Crystal record: FeTaO2Se2 (P2/m)

The starting structure is that of VO2 (P4_2/mnm), with V replaced by equal parts of Fe and Ta and half of the O replaced by Se in one ordered arrangement.

The geometry is from PBEsol (VASP, 520 eV cutoff) under symmetry constraints. Values from the machine-learned potential PET-OMat-S follow a separate relaxation.

Computing times, on virtual CPUs of a shared Intel Xeon server
Method | k-points | One run
PBEsol (VASP) | 11×6×3 | 2.7 min on 8 CPUs
PET-OMat-S | n/a | under 1 s on 1 CPU
One run is the wall time to compute the 12-atom cell from scratch, at fixed geometry with those k-points, plus any analysis of its bands, orbitals and charges, which differs between methods.

The relaxed crystal lies within 0.1 Å of the higher symmetry Cmmm. In a test of crystals so near a higher symmetry, about one in twenty had stopped over 1 meV per atom short of its minimum. The density of states is a broadened average over interpolated bands, and can be 20% or more from the value at the Fermi level itself. Bulk FeTaO2Se2 was computed with one antiparallel order, which can lower its symmetry. At its relaxed geometry under PBEsol, the parallel order ends about 80 meV per magnetic atom higher, and no other order was tried.

The crystal is monoclinic (P2/m). Its 12-atom cell in POSCAR format:
FeTaO2Se2
1.0
0 -3.0703 0
-1.5028 0 -5.4287
11.2659 0 0.0023
O Fe Se Ta
4 2 4 2
Direct
0.5 0.8137 0.4061
0.5 0.1863 0.0939
0.5 0.8137 0.9061
0.5 0.1863 0.5939
0.5 0.5 0.25
0.5 0.5 0.75
0 0.7083 0.1429
0 0.2917 0.3571
0 0.7083 0.6429
0 0.2917 0.8571
0 0 0
0 0 0.5

At 0 K, PET-OMat-S finds no imaginary vibration in a supercell of 24 atoms.

Property | PBEsol | PET-OMat-S
Formation energy (eV/atom) | −1.221 | n/a
Volume per atom (Å³) | 15.65 | 16.76
Bulk modulus (GPa) | n/a | 102
Density of states within 0.4 eV of E_F (states/eV per atom) | 0.52 | n/a

It has no band gap in PBEsol.